Crystal record: Cs3AgGe4 (Pmmn)

Cs3AgGe4 was built from Cs3AuGe4 (Pmmn) by replacing Au by Ag.

Method
VASP relaxed the cell in r2SCAN, with PBE PAW potentials (Ge_d, Ag, Cs_sv), a 500 eV cutoff, Gaussian smearing of 0.02 eV. That geometry also served for the hybrid HSE06@PBE (GPAW). A copy was also relaxed with PBEsol (GPAW).

Computing times, on virtual CPUs of a shared Intel Xeon server
Method | k-points | One run
r2SCAN (VASP) | 3×2×4 | not given
r2SCAN (GPAW) | 3×2×4 | 14 min on 8 CPUs
PBEsol (GPAW) | 3×2×4 | 3.2 min on 4 CPUs
r2SCAN+D3(BJ) (GPAW) | 3×2×4 | 14 min on 8 CPUs
HSE06@PBE (GPAW) | 2×1×2 | 1.7 min on 4 CPUs
One run is the wall time to compute the 16-atom cell from scratch, at fixed geometry with those k-points, plus any analysis of its bands, orbitals and charges, which differs between methods.

Structure
The crystal is orthorhombic (Pmmn). Its primitive cell in extended XYZ format, in Å:
16
Lattice="0 7.2225 0 13.081 0 0 0 0 -6.2707" pbc="T T T"
Ge 0 2.264 -0.414
Ge 0 4.958 -0.414
Ge 6.54 5.876 -5.856
Ge 6.54 1.347 -5.856
Ge 5.18 0 -4.192
Ge 7.901 0 -4.192
Ge 1.36 3.611 -2.079
Ge 11.721 3.611 -2.079
Cs 10.02 0 -1.003
Cs 3.061 0 -1.003
Cs 9.602 3.611 -5.268
Cs 3.479 3.611 -5.268
Cs 0 0 -3.576
Cs 6.54 3.611 -2.695
Ag 6.54 0 -1.9
Ag 0 3.611 -4.371

Stability
At 0 K, PBEsol finds no imaginary vibration at the zone centre.

Properties
Property | r2SCAN | HSE06@PBE | PBEsol
Band gap (eV) | 1.15 | 1.43 | 0.90
Formation energy (eV/atom) | −0.274 | n/a | −0.229
Volume per atom (Å³) | 37.03 | n/a | 35.45
Bulk modulus (GPa) | n/a | n/a | 18
Harmonic-mean electron mass (m_e) | 0.633 | n/a | 0.764
Harmonic-mean hole mass (m_e) | 0.40 | n/a | 0.39

In r2SCAN the gap is indirect; the valence edge is mainly Ge p and Ag p; the conduction edge is mainly Ge p and Ag p.